Computed properties of Cd2BrCl5 (C2)

Cd2BrCl5 was built from HgBr3 (C2) by replacing Hg by Cd, then replacing 83.3% of the Br by Cl in an ordered pattern.

Method
Structure relaxed by PBEsol in our DFT code. Also run on that structure: G0W0@HSE06 (VASP) and the hybrid DSH (our DFT code).

Computing times, on virtual CPUs of a shared AMD EPYC server
Method | k-points | One run
PBEsol (our DFT code) | 5×5×3 | 48 s on 1 CPU
DSH (our DFT code) | 3×3×2 | 1.7 min on 1 CPU
HSE06 (VASP) | 3×3×2 | not given
G0W0@HSE06 (VASP) | 2×2×2 | not given
evGW0@r2SCAN (VASP) | 2×2×2 | not given
One run is the wall time to compute the 8-atom cell from scratch, at fixed geometry with those k-points, plus any analysis of its bands, orbitals and charges, which differs between methods. One run of DSH (our DFT code) leaves out the run for its permittivity.

The G0W0@HSE06 k-mesh misses a band edge, which was reached by a step of 0.20 eV along the PBEsol bands. The formation energy's elemental references include the Br2 molecule. DSH is the doubly screened hybrid on PBE, with full exact exchange at short range, a share 1/ε∞ at long range, and a range that follows from the valence electrons' density. By the cell's electronic permittivity in r2SCAN, 1/ε∞ is 35.5%.

Structure
The crystal is monoclinic (C2). Its primitive cell in extended XYZ format, in Å:
8
Lattice="5.8905 -3.0514 0.09 5.8905 3.0514 0.09 -4.843 0 7.3577" pbc="T T T"
Cl 5.891 1.591 0.09
Cl 3.205 -1.487 6.288
Cl 3.733 -1.487 1.25
Cl 5.621 1.398 4.826
Cl 1.317 1.398 2.712
Br 3.469 1.39 3.769
Cd 1.847 0.002 0.735
Cd 5.091 0.002 6.802

Properties
Property | Method and value
Band gap (eV) | PBEsol gives 2.63, G0W0@HSE06 gives 6.01, DSH gives 5.96
Formation energy (eV/atom) | PBEsol gives −0.846
Volume per atom (Å³) | PBEsol gives 33.39
Bulk modulus (GPa) | PBEsol gives 2

In PBEsol the gap is indirect; the valence edge is mainly Br p and Cl p; the conduction edge is mainly Br p and Cl p. The self-consistent evGW0@r2SCAN in the program VASP gives a band gap of 5.99 eV. r2SCAN in our DFT code has no result, as it relaxes the crystal to another structure. r2SCAN in the program VASP has no result, as its relaxation didn't settle in 14 steps.

Stability
At 0 K, PBEsol finds a vibration that is very soft or unstable. Its PBEsol energy of mixing from CdBr3 and CdCl3 in the C2 structure is −42 meV/atom.